Relaxed structures: GeSi7

The amount of P in GeSi7 was varied, by putting it in place of one Si atom (site 3 of 8) in cells of 32 and 16 atoms. In each cell the atoms and the lattice relaxed.

GeSi7 (P-4m2), relaxed in r2SCAN (our DFT code):
{"group": "P-4m2", "cell": {"a": 3.87, "c": 21.843}, "sites": [["Ge", "2g", 0, 0.5, 0.9361], ["Si", "1a", 0, 0, 0], ["Si", "1d", 0, 0, 0.5], ["Si", "2e", 0, 0, 0.2519], ["Si", "2f", 0.5, 0.5, 0.1282], ["Si", "2f", 0.5, 0.5, 0.376], ["Si", "2g", 0, 0.5, 0.1899], ["Si", "2g", 0, 0.5, 0.438], ["Si", "2g", 0, 0.5, 0.686]]}

GeSi7 (P-4m2), relaxed in PBEsol (our DFT code):
{"group": "P-4m2", "cell": {"a": 3.865, "c": 21.793}, "sites": [["Ge", "2g", 0, 0.5, 0.9359], ["Si", "1a", 0, 0, 0], ["Si", "1d", 0, 0, 0.5], ["Si", "2e", 0, 0, 0.2521], ["Si", "2f", 0.5, 0.5, 0.1284], ["Si", "2f", 0.5, 0.5, 0.3761], ["Si", "2g", 0, 0.5, 0.1901], ["Si", "2g", 0, 0.5, 0.438], ["Si", "2g", 0, 0.5, 0.6859]]}

GeSi7 (P-4m2), relaxed in r2SCAN+SOC (our DFT code):
{"group": "P-4m2", "cell": {"a": 3.87, "c": 21.843}, "sites": [["Ge", "2g", 0, 0.5, 0.9361], ["Si", "1a", 0, 0, 0], ["Si", "1d", 0, 0, 0.5], ["Si", "2e", 0, 0, 0.2519], ["Si", "2f", 0.5, 0.5, 0.1282], ["Si", "2f", 0.5, 0.5, 0.376], ["Si", "2g", 0, 0.5, 0.1899], ["Si", "2g", 0, 0.5, 0.438], ["Si", "2g", 0, 0.5, 0.686]]}

GeSi7 (P-4m2), relaxed in HSE06 (our DFT code):
{"group": "P-4m2", "cell": {"a": 3.869, "c": 21.837}, "sites": [["Ge", "2g", 0, 0.5, 0.9359], ["Si", "1a", 0, 0, 0], ["Si", "1d", 0, 0, 0.5], ["Si", "2e", 0, 0, 0.2522], ["Si", "2f", 0.5, 0.5, 0.1284], ["Si", "2f", 0.5, 0.5, 0.3761], ["Si", "2g", 0, 0.5, 0.1902], ["Si", "2g", 0, 0.5, 0.438], ["Si", "2g", 0, 0.5, 0.6859]]}

GeSi7 (P-4m2), relaxed in optB88-vdW (CP2K):
{"group": "P-4m2", "cell": {"a": 3.892, "c": 21.967}, "sites": [["Ge", "2g", 0, 0.5, 0.9353], ["Si", "1a", 0, 0, 0], ["Si", "1d", 0, 0, 0.5], ["Si", "2e", 0, 0, 0.2529], ["Si", "2f", 0.5, 0.5, 0.1296], ["Si", "2f", 0.5, 0.5, 0.3765], ["Si", "2g", 0, 0.5, 0.1911], ["Si", "2g", 0, 0.5, 0.4382], ["Si", "2g", 0, 0.5, 0.6853]]}

P substituting for Si (site 3 of 8) in GeSi7 (P-4m2), 3.57% P, relaxed in r2SCAN (our DFT code):
32
Lattice="-3.8595 3.8535 0 -3.8595 -3.8535 0 3.8595 0 21.8246" pbc="T T T"
Si -3.86 0.018 0.024
Si -3.86 3.836 0.024
Ge -5.789 0 1.421
Ge -1.93 0 1.421
Si -1.933 -1.927 2.815
Si -1.926 1.927 2.815
P -3.86 -1.927 4.146
Si -3.86 1.927 4.15
Si -3.86 -0.007 5.496
Si 0 0.007 5.496
Si -5.789 0 6.83
Si -1.93 0 6.83
Si -1.912 -1.927 8.183
Si -1.948 1.927 8.183
Si -3.86 -1.927 9.524
Si -3.86 1.927 9.552
Si -3.86 -0.006 10.896
Si 0 0.006 10.896
Si -1.93 0 12.252
Si 1.93 0 12.252
Si -1.927 -1.927 13.611
Si -1.933 1.927 13.611
Si 0 -1.927 14.972
Si 0 1.927 14.966
Si -3.86 -0.002 16.329
Si 0 0.002 16.329
Si -1.93 0 17.688
Si 1.93 0 17.688
Si -1.923 -1.927 19.039
Si -1.936 1.927 19.039
Ge 0 1.927 20.433
Ge 0 -1.927 20.46

P substituting for Si (site 3 of 8) in GeSi7 (P-4m2), 3.57% P, relaxed in PBEsol (our DFT code):
32
Lattice="-3.8539 3.8498 0 -3.8539 -3.8498 0 3.8539 0 21.7592" pbc="T T T"
Si -3.854 0.021 0.022
Si -3.854 3.829 0.022
Ge -5.781 0 1.42
Ge -1.927 0 1.42
Si -1.934 -1.925 2.814
Si -1.92 1.925 2.814
P -3.854 -1.925 4.14
Si -3.854 1.925 4.144
Si -3.854 -0.011 5.482
Si 0 0.011 5.482
Si -5.781 0 6.814
Si -1.927 0 6.814
Si -1.906 -1.925 8.162
Si -1.948 1.925 8.162
Si -3.854 -1.925 9.493
Si -3.854 1.925 9.529
Si -3.854 -0.008 10.864
Si 0 0.008 10.864
Si -1.927 0 12.215
Si 1.927 0 12.215
Si -1.923 -1.925 13.568
Si -1.931 1.925 13.568
Si 0 -1.925 14.926
Si 0 1.925 14.916
Si -3.854 -0.004 16.274
Si 0 0.004 16.274
Si -1.927 0 17.629
Si 1.927 0 17.629
Si -1.918 -1.925 18.975
Si -1.936 1.925 18.975
Ge 0 -1.925 20.4
Ge 0 1.925 20.363

P substituting for Si (site 3 of 8) in GeSi7 (P-4m2), 3.57% P, relaxed in r2SCAN+SOC (our DFT code):
32
Lattice="-3.8584 3.853 0 -3.8584 -3.853 0 3.8584 0 21.831" pbc="T T T"
Si -3.858 0.018 0.023
Si -3.858 3.835 0.023
Ge -5.788 0 1.42
Ge -1.929 0 1.42
Si -1.933 -1.926 2.814
Si -1.925 1.926 2.814
P -3.858 -1.926 4.148
Si -3.858 1.926 4.151
Si -3.858 -0.007 5.498
Si 0 0.007 5.498
Si -5.788 0 6.832
Si -1.929 0 6.832
Si -1.911 -1.926 8.186
Si -1.947 1.926 8.186
Si -3.858 -1.926 9.527
Si -3.858 1.926 9.555
Si -3.858 -0.006 10.9
Si 0 0.006 10.9
Si -1.929 0 12.256
Si 1.929 0 12.256
Si -1.926 -1.926 13.616
Si -1.932 1.926 13.616
Si 0 -1.926 14.977
Si 0 1.926 14.97
Si -3.858 -0.002 16.334
Si 0 0.002 16.334
Si -1.929 0 17.693
Si 1.929 0 17.693
Si -1.923 -1.926 19.044
Si -1.936 1.926 19.044
Ge 0 1.926 20.438
Ge 0 -1.926 20.466

P substituting for Si (site 3 of 8) in GeSi7 (P-4m2), 3.57% P, relaxed in HSE06 (our DFT code):
32
Lattice="-3.8674 3.8616 0 -3.8674 -3.8616 0 3.8674 0 21.7035" pbc="T T T"
Si -3.867 0.02 0.038
Si -3.867 3.841 0.038
Ge -5.801 0 1.433
Ge -1.934 0 1.433
Si -1.935 -1.931 2.824
Si -1.933 1.931 2.824
P -3.867 -1.931 4.132
Si -3.867 1.931 4.136
Si -3.867 -0.003 5.457
Si 0 0.003 5.457
Si -5.801 0 6.783
Si -1.934 0 6.783
Si -1.914 -1.931 8.126
Si -1.954 1.931 8.126
Si -3.867 -1.931 9.461
Si -3.867 1.931 9.49
Si -3.867 -0.006 10.826
Si 0 0.006 10.826
Si -1.934 0 12.177
Si 1.934 0 12.177
Si -1.932 -1.931 13.53
Si -1.936 1.931 13.53
Si 0 -1.931 14.883
Si 0 1.931 14.877
Si -3.867 -0.003 16.234
Si 0 0.003 16.234
Si -1.934 0 17.586
Si 1.934 0 17.586
Si -1.927 -1.931 18.933
Si -1.94 1.931 18.933
Ge 0 1.931 20.324
Ge 0 -1.931 20.355

P substituting for Si (site 3 of 8) in GeSi7 (P-4m2), 3.57% P, relaxed in optB88-vdW (CP2K):
32
Lattice="-3.8879 3.8812 0 -3.8879 -3.8812 0 3.8879 0 21.9266" pbc="T T T"
Si -3.888 0.015 0.023
Si -3.888 3.866 0.023
Ge -5.832 0 1.442
Ge -1.944 0 1.442
Si -1.939 -1.941 2.859
Si -1.949 1.941 2.859
P -3.888 -1.941 4.196
Si -3.888 1.941 4.195
Si -3.888 0.004 5.548
Si 0 -0.004 5.548
Si -5.832 0 6.881
Si -1.944 0 6.881
Si -1.93 -1.941 8.234
Si -1.958 1.941 8.234
Si -3.888 -1.941 9.579
Si -3.888 1.941 9.599
Si -3.888 -0.003 10.948
Si 0 0.003 10.948
Si -1.944 0 12.304
Si 1.944 0 12.304
Si -1.942 -1.941 13.663
Si -1.945 1.941 13.663
Si 0 -1.941 15.023
Si 0 1.941 15.02
Si -3.888 0 16.382
Si 0 0 16.382
Si -1.944 0 17.742
Si 1.944 0 17.742
Si -1.939 -1.941 19.094
Si -1.949 1.941 19.094
Ge 0 -1.941 20.534
Ge 0 1.941 20.513

P substituting for Si (site 3 of 8) in GeSi7 (P-4m2), 7.14% P, relaxed in r2SCAN (our DFT code):
16
Lattice="3.8767 0 0 0 3.8762 0 0 0 21.5147" pbc="T T T"
Si 0 0 0.09
Ge 1.938 0 1.483
Si 1.938 1.938 2.858
P 0 1.938 4.093
Si 0 0 5.332
Si 1.938 0 6.65
Si 1.938 1.938 7.997
Si 0 1.938 9.348
Si 0 0 10.7
Si 1.938 0 12.052
Si 1.938 1.938 13.405
Si 0 1.938 14.757
Si 0 0 16.11
Si 1.938 0 17.464
Si 1.938 1.938 18.809
Ge 0 1.938 20.211

P substituting for Si (site 3 of 8) in GeSi7 (P-4m2), 7.14% P, relaxed in PBEsol (our DFT code):
16
Lattice="3.8718 0 0 0 3.8757 0 0 0 21.4145" pbc="T T T"
Si 0 0 0.087
Ge 1.936 0 1.478
Si 1.936 1.938 2.849
P 0 1.938 4.082
Si 0 0 5.315
Si 1.936 0 6.627
Si 1.936 1.938 7.965
Si 0 1.938 9.308
Si 0 0 10.65
Si 1.936 0 11.996
Si 1.936 1.938 13.339
Si 0 1.938 14.685
Si 0 0 16.028
Si 1.936 0 17.376
Si 1.936 1.938 18.712
Ge 0 1.938 20.112

P substituting for Si (site 3 of 8) in GeSi7 (P-4m2), 7.14% P, relaxed in r2SCAN+SOC (our DFT code):
16
Lattice="3.8752 0 0 0 3.8736 0 0 0 21.5288" pbc="T T T"
Si 0 0 0.09
Ge 1.938 0 1.483
Si 1.938 1.937 2.858
P 0 1.937 4.096
Si 0 0 5.337
Si 1.938 0 6.655
Si 1.938 1.937 8.003
Si 0 1.937 9.355
Si 0 0 10.707
Si 1.938 0 12.06
Si 1.938 1.937 13.414
Si 0 1.937 14.767
Si 0 0 16.121
Si 1.938 0 17.475
Si 1.938 1.937 18.821
Ge 0 1.937 20.224

P substituting for Si (site 3 of 8) in GeSi7 (P-4m2), 7.14% P, relaxed in optB88-vdW (CP2K):
16
Lattice="3.8991 0 0 0 3.8975 0 0 0 21.6705" pbc="T T T"
Si 0 0 0.081
Ge 1.95 0 1.497
Si 1.95 1.949 2.897
P 0 1.949 4.15
Si 0 0 5.407
Si 1.95 0 6.726
Si 1.95 1.949 8.076
Si 0 1.949 9.429
Si 0 0 10.783
Si 1.95 0 12.138
Si 1.95 1.949 13.493
Si 0 1.949 14.848
Si 0 0 16.203
Si 1.95 0 17.56
Si 1.95 1.949 18.907
Ge 0 1.949 20.333
